Tetragonal Y5RhAu4 from first principles

The starting structure is a calculated one from the Alexandria database (agm003640162).

Method
r2SCAN: meta-GGA DFT (our DFT code), gave the structure
HSE06: hybrid DFT (our DFT code), at the r2SCAN geometry
PBEsol: plane-wave DFT (our DFT code), relaxed for itself
PET-OMAD-S: machine-learned potential, relaxed for itself

Computing times, on virtual CPUs of a shared AMD EPYC server
Method | k-points | One run
r2SCAN (our DFT code) | 9×9×2 | 52 s on 1 CPU
r2SCAN (VASP) | 9×9×2 | not given
PBEsol (our DFT code) | 9×9×2 | 37 s on 1 CPU
r2SCAN+SOC (our DFT code) | 9×9×2 | 60 s on 2 CPUs
HSE06 (our DFT code) | 9×9×2 | 43 s on 8 CPUs
PET-OMAD-S | n/a | under 1 s on 1 CPU
One run is the wall time to compute the 10-atom cell from scratch, at fixed geometry with those k-points, plus any analysis of its bands, orbitals and charges, which differs between methods.

HSE06 tends to make a metal's bands too wide and its moments too large, so a GGA is often nearer to measurement. The density of states is a broadened average over interpolated bands, and can be 20% or more from the value at the Fermi level itself.

Structure
Tetragonal, P4/mmm (No. 123), with a = 3.554 Å, c = 17.758 Å
Y 1a (0, 0, 0), 2g (0, 0, 0.2028), 2g (0, 0, 0.4067)
Rh 1d (1/2, 1/2, 1/2)
Au 2h (1/2, 1/2, 0.1008), 2h (1/2, 1/2, 0.3055)

Properties
Property | Method and value
Formation energy (eV/atom) | r2SCAN gives −0.919, PBEsol gives −0.847, PET-OMAD-S gives −0.850
Volume per atom (Å³) | r2SCAN gives 22.43, PBEsol gives 21.77, PET-OMAD-S gives 21.70
Bulk modulus (GPa) | PBEsol gives 101, PET-OMAD-S gives 94
Density of states at E_F (states/eV per atom) | r2SCAN gives 0.57, HSE06 gives 0.50, PBEsol gives 0.64
Highest phonon at Γ (cm⁻¹) | PBEsol gives 194, PET-OMAD-S gives 183

It has no band gap in r2SCAN. It has none in HSE06 either.

Stability
At 0 K, PBEsol finds no imaginary vibration at the zone centre.